Relaxed structures: Ti2GeSi3

In Ti2GeSi3, every Ge atom was replaced by Ni or Pd. Each began in the structure of Ti2GeSi3, and the atoms and the lattice relaxed within its symmetry.

Ti2GeSi3 (C222), relaxed in PBE (VASP):
{"group": "C222", "cell": {"a": 4.869, "b": 8.37, "c": 8.634}, "sites": [["Ge", "4g", 0, 0.1635, 0], ["Si", "4h", 0, 0.3351, 0.5], ["Si", "8l", 0.243, 0.4144, 0.2544], ["Ti", "2b", 0, 0.5, 0], ["Ti", "2d", 0, 0, 0.5], ["Ti", "4k", 0.25, 0.25, 0.7464]]}

Ti2PdSi3 (C222), unstable to distortion according to a learned potential, relaxed in r2SCAN (GPAW):
{"group": "C222", "cell": {"a": 4.811, "b": 8.264, "c": 8.779}, "sites": [["Pd", "4g", 0, 0.1622, 0], ["Si", "4h", 0, 0.3393, 0.5], ["Si", "8l", 0.2423, 0.0859, 0.2505], ["Ti", "2b", 0, 0.5, 0], ["Ti", "2d", 0, 0, 0.5], ["Ti", "4k", 0.25, 0.25, 0.7395]]}

Ti2PdSi3 (C222), held on the lattice of Ti2GeSi3, relaxed in PBE (VASP):
{"group": "C222", "cell": {"a": 4.869, "b": 8.37, "c": 8.634}, "sites": [["Pd", "4g", 0, 0.1612, 0], ["Si", "4h", 0, 0.3381, 0.5], ["Si", "8l", 0.2449, 0.0836, 0.2501], ["Ti", "2b", 0, 0.5, 0], ["Ti", "2d", 0, 0, 0.5], ["Ti", "4k", 0.25, 0.25, 0.7407]]}
